Relaxed structures: Sr2ZrTiO6

In Sr2ZrTiO6, every Sr atom was replaced by Mg, Ca or Pb. Each began in the structure of Sr2ZrTiO6, and the atoms and the lattice relaxed within its symmetry.

Ca2ZrTiO6 (I4/m), unstable to distortion according to a learned potential, relaxed in PBEsol (Quantum ESPRESSO):
{"group": "I4/m", "cell": {"a": 5.478, "c": 7.974}, "sites": [["Ca", "4d", 0, 0.5, 0.25], ["O", "4e", 0, 0, 0.2573], ["O", "8h", 0.1718, 0.3122, 0.5], ["Ti", "2b", 0, 0, 0.5], ["Zr", "2a", 0, 0, 0]]}

Ca2ZrTiO6 (I4/m), held on the lattice of Sr2ZrTiO6, relaxed in PBEsol (Quantum ESPRESSO):
{"group": "I4/m", "cell": {"a": 5.605, "c": 8.069}, "sites": [["Ca", "4d", 0, 0.5, 0.25], ["O", "4e", 0, 0, 0.2574], ["O", "8h", 0.1774, 0.3074, 0.5], ["Ti", "2b", 0, 0, 0.5], ["Zr", "2a", 0, 0, 0]]}
